Relaxed structures: ScCuGa

In ScCuGa, a fraction x of the Cu atoms was replaced by Au. Every composition used one cell of 12 atoms with 4 of these sites, and the atoms and the lattice relaxed.

ScCuGa (Pnma), relaxed in r2SCAN (VASP):
{"group": "Pnma", "cell": {"a": 6.516, "b": 4.186, "c": 7.221}, "sites": [["Cu", "4c", 0.2057, 0.75, 0.5833], ["Ga", "4c", 0.2055, 0.25, 0.4132], ["Sc", "4c", 0.0042, 0.25, 0.7831]]}

ScCuGa (Pnma), relaxed in PBEsol (Quantum ESPRESSO):
{"group": "Pnma", "cell": {"a": 6.43, "b": 4.157, "c": 7.162}, "sites": [["Cu", "4c", 0.2069, 0.75, 0.5836], ["Ga", "4c", 0.2045, 0.25, 0.4135], ["Sc", "4c", 0.0045, 0.25, 0.7841]]}

Sc4Cu3AuGa4 (Pm), relaxed in PBEsol (Quantum ESPRESSO):
{"group": "Pm", "cell": {"a": 6.462, "b": 4.204, "c": 7.274, "beta": 90.11}, "sites": [["Au", "1b", 0.7825, 0.5, 0.5864], ["Cu", "1a", 0.2082, 0, 0.4162], ["Cu", "1a", 0.7029, 0, 0.0812], ["Cu", "1b", 0.2904, 0.5, 0.9177], ["Ga", "1a", 0.2941, 0, 0.0869], ["Ga", "1a", 0.8003, 0, 0.3982], ["Ga", "1b", 0.2146, 0.5, 0.5863], ["Ga", "1b", 0.7016, 0.5, 0.9264], ["Sc", "1a", 0.4963, 0, 0.7185], ["Sc", "1a", 0.9988, 0, 0.7863], ["Sc", "1b", 0.0089, 0.5, 0.2162], ["Sc", "1b", 0.5012, 0.5, 0.2797]]}

Sc2CuAuGa2 (Pmc21), relaxed in PBEsol (Quantum ESPRESSO):
{"group": "Pmc2_1", "cell": {"a": 4.25, "b": 7.373, "c": 6.485}, "sites": [["Au", "2a", 0, 0.3352, 0.7793], ["Cu", "2b", 0.5, 0.1685, 0.2043], ["Ga", "2a", 0, 0.3235, 0.2128], ["Ga", "2b", 0.5, 0.1486, 0.7984], ["Sc", "2a", 0, 0.0285, 0.5062], ["Sc", "2b", 0.5, 0.4668, 0.499]]}

Sc4CuAu3Ga4 (Pm), relaxed in PBEsol (Quantum ESPRESSO):
{"group": "Pm", "cell": {"a": 6.518, "b": 4.299, "c": 7.459, "beta": 90.02}, "sites": [["Au", "1a", 0.7859, 0, 0.415], ["Au", "1b", 0.2217, 0.5, 0.5856], ["Au", "1b", 0.7207, 0.5, 0.9167], ["Cu", "1a", 0.2917, 0, 0.0807], ["Ga", "1a", 0.2134, 0, 0.3998], ["Ga", "1a", 0.692, 0, 0.0871], ["Ga", "1b", 0.2859, 0.5, 0.9261], ["Ga", "1b", 0.7938, 0.5, 0.5861], ["Sc", "1a", 0.0034, 0, 0.7844], ["Sc", "1a", 0.4985, 0, 0.7204], ["Sc", "1b", 0.4957, 0.5, 0.2781], ["Sc", "1b", 0.9973, 0.5, 0.2201]]}

ScAuGa (Pnma), relaxed in PBEsol (Quantum ESPRESSO):
{"group": "Pnma", "cell": {"a": 6.556, "b": 4.339, "c": 7.535}, "sites": [["Au", "4c", 0.2185, 0.75, 0.5841], ["Ga", "4c", 0.2062, 0.25, 0.4137], ["Sc", "4c", 0.0013, 0.25, 0.7808]]}
